Relaxed structures: CdHgS2

In CdHgS2, every Hg atom was replaced by Mg, Zn or Pb. Each began in the structure of CdHgS2, and the atoms and the lattice relaxed within its symmetry.

CdMgS2 (R3m), relaxed in PBE (VASP):
{"group": "R3m", "cell": {"a": 4.112, "c": 20.099}, "sites": [["Cd", "3a", 0, 0, 0.001], ["Mg", "3a", 0, 0, 0.499], ["S", "3a", 0, 0, 0.1286], ["S", "3a", 0, 0, 0.6214]]}

CdPbS2 (R3m), unstable to distortion according to a learned potential, relaxed in PBE (VASP):
{"group": "R3m", "cell": {"a": 4.259, "c": 23.525}, "sites": [["Cd", "3a", 0, 0, 0.0004], ["Pb", "3a", 0, 0, 0.5021], ["S", "3a", 0, 0, 0.1128], ["S", "3a", 0, 0, 0.6347]]}

CdPbS2 (R3m), held on the lattice of CdHgS2, relaxed in PBE (VASP):
{"group": "R3m", "cell": {"a": 4.223, "c": 20.633}, "sites": [["Cd", "3a", 0, 0, 0.9942], ["Pb", "3a", 0, 0, 0.5025], ["S", "3a", 0, 0, 0.1143], ["S", "3a", 0, 0, 0.6389]]}
